Relaxed structures: Gd3Pb7

In Gd3Pb7, every Gd atom was replaced by Sc, La or Lu. Each began in the structure of Gd3Pb7, and the atoms and the lattice relaxed within its symmetry.

Sc3Pb7 (Cmmm), relaxed in r2SCAN:
{"group": "Cmmm", "cell": {"a": 4.519, "b": 26.469, "c": 4.433}, "sites": [["Pb", "2c", 0, 0.5, 0.5], ["Pb", "4i", 0, 0.2083, 0], ["Pb", "4i", 0, 0.3997, 0], ["Pb", "4j", 0, 0.0983, 0.5], ["Sc", "2a", 0, 0, 0], ["Sc", "4j", 0, 0.3056, 0.5]]}

Sc3Pb7 (Cmmm), relaxed in HSE06:
{"group": "Cmmm", "cell": {"a": 4.516, "b": 26.408, "c": 4.431}, "sites": [["Pb", "2c", 0, 0.5, 0.5], ["Pb", "4i", 0, 0.2079, 0], ["Pb", "4i", 0, 0.3996, 0], ["Pb", "4j", 0, 0.0982, 0.5], ["Sc", "2a", 0, 0, 0], ["Sc", "4j", 0, 0.3051, 0.5]]}

La3Pb7 (Cmmm), relaxed in PBEsol:
{"group": "Cmmm", "cell": {"a": 4.614, "b": 27.594, "c": 4.682}, "sites": [["La", "2a", 0, 0, 0], ["La", "4j", 0, 0.3112, 0.5], ["Pb", "2c", 0, 0.5, 0.5], ["Pb", "4i", 0, 0.2113, 0], ["Pb", "4i", 0, 0.4037, 0], ["Pb", "4j", 0, 0.0959, 0.5]]}

La3Pb7 (Cmmm), relaxed in r2SCAN:
{"group": "Cmmm", "cell": {"a": 4.646, "b": 28.346, "c": 4.735}, "sites": [["La", "2a", 0, 0, 0], ["La", "4j", 0, 0.3125, 0.5], ["Pb", "2c", 0, 0.5, 0.5], ["Pb", "4i", 0, 0.2129, 0], ["Pb", "4i", 0, 0.4045, 0], ["Pb", "4j", 0, 0.0945, 0.5]]}

La3Pb7 (Cmmm), relaxed in HSE06:
{"group": "Cmmm", "cell": {"a": 4.634, "b": 28.145, "c": 4.731}, "sites": [["La", "2a", 0, 0, 0], ["La", "4j", 0, 0.3118, 0.5], ["Pb", "2c", 0, 0.5, 0.5], ["Pb", "4i", 0, 0.2123, 0], ["Pb", "4i", 0, 0.4043, 0], ["Pb", "4j", 0, 0.095, 0.5]]}

Lu3Pb7 (Cmmm), relaxed in HSE06:
{"group": "Cmmm", "cell": {"a": 4.542, "b": 26.833, "c": 4.568}, "sites": [["Lu", "2a", 0, 0, 0], ["Lu", "4j", 0, 0.3067, 0.5], ["Pb", "2c", 0, 0.5, 0.5], ["Pb", "4i", 0, 0.208, 0], ["Pb", "4i", 0, 0.401, 0], ["Pb", "4j", 0, 0.0973, 0.5]]}

Sc3Pb7 (Cmmm), held on the lattice of Gd3Pb7, relaxed in PBEsol:
{"group": "Cmmm", "cell": {"a": 4.533, "b": 26.798, "c": 4.582}, "sites": [["Pb", "2c", 0, 0.5, 0.5], ["Pb", "4i", 0, 0.2078, 0], ["Pb", "4i", 0, 0.4003, 0], ["Pb", "4j", 0, 0.0988, 0.5], ["Sc", "2a", 0, 0, 0], ["Sc", "4j", 0, 0.3047, 0.5]]}

Sc3Pb7 (Cmmm), held on the lattice of Gd3Pb7, relaxed in r2SCAN:
{"group": "Cmmm", "cell": {"a": 4.553, "b": 27.37, "c": 4.629}, "sites": [["Pb", "2c", 0, 0.5, 0.5], ["Pb", "4i", 0, 0.2083, 0], ["Pb", "4i", 0, 0.4006, 0], ["Pb", "4j", 0, 0.0983, 0.5], ["Sc", "2a", 0, 0, 0], ["Sc", "4j", 0, 0.3049, 0.5]]}

Sc3Pb7 (Cmmm), held on the lattice of Gd3Pb7, relaxed in HSE06:
{"group": "Cmmm", "cell": {"a": 4.544, "b": 27.28, "c": 4.642}, "sites": [["Pb", "2c", 0, 0.5, 0.5], ["Pb", "4i", 0, 0.2077, 0], ["Pb", "4i", 0, 0.4001, 0], ["Pb", "4j", 0, 0.0981, 0.5], ["Sc", "2a", 0, 0, 0], ["Sc", "4j", 0, 0.3042, 0.5]]}
